Ta3Mo4 (I4/mmm)

The starting structure is a calculated one from the Alexandria database (agm003258754).

How was it computed?
r2SCAN: meta-GGA DFT (VASP), gave the structure
PBEsol: plane-wave DFT (Quantum ESPRESSO), relaxed for itself
PET-MAD-S 1.6: machine-learned potential, relaxed for itself

Computing times, on virtual CPUs of a shared Intel Xeon server
Method | k-points | One run
r2SCAN (VASP) | 11×11×11 | not given
PBEsol (Quantum ESPRESSO) | 11×11×11 | 4.2 min on 8 CPUs
TASK (VASP) | 11×11×11 | not given
PET-MAD-S 1.6 | n/a | under 1 s on 1 CPU
One run is the wall time to compute the 7-atom cell from scratch, at fixed geometry with those k-points, plus any analysis of its bands, orbitals and charges, which differs between methods.

The density of states is a broadened average over interpolated bands, and can be 20% or more from the value at the Fermi level itself.

Where are the atoms?
{"space_group": "I4/mmm (No. 139)", "abc_angstrom": [3.206, 3.206, 22.535], "angles": [90, 90, 90], "sites": [["Mo", "4e", 0, 0, 0.2833], ["Mo", "4e", 0, 0, 0.4278], ["Ta", "2a", 0, 0, 0], ["Ta", "4e", 0, 0, 0.1426]]}

What is known of its stability?
At 0 K, PBEsol in the program VASP finds no imaginary vibration at the zone centre.

What does the calculation predict?
Formation energy (eV/atom): r2SCAN gives −0.196, PBEsol gives −0.191, PET-MAD-S 1.6 gives −0.194
Volume per atom (Å³): r2SCAN gives 16.54, PBEsol gives 16.13, PET-MAD-S 1.6 gives 16.64
Bulk modulus (GPa): PET-MAD-S 1.6 gives 186
Density of states at E_F (states/eV per atom): r2SCAN gives 0.50, PBEsol gives 0.51
Shear modulus (GPa): PET-MAD-S 1.6 gives 87
Debye temperature from elasticity (K): PET-MAD-S 1.6 gives 335
Highest phonon at Γ (cm⁻¹): PET-MAD-S 1.6 gives 247

It has no band gap in r2SCAN, and the states at the Fermi level are mainly Mo d and Ta d.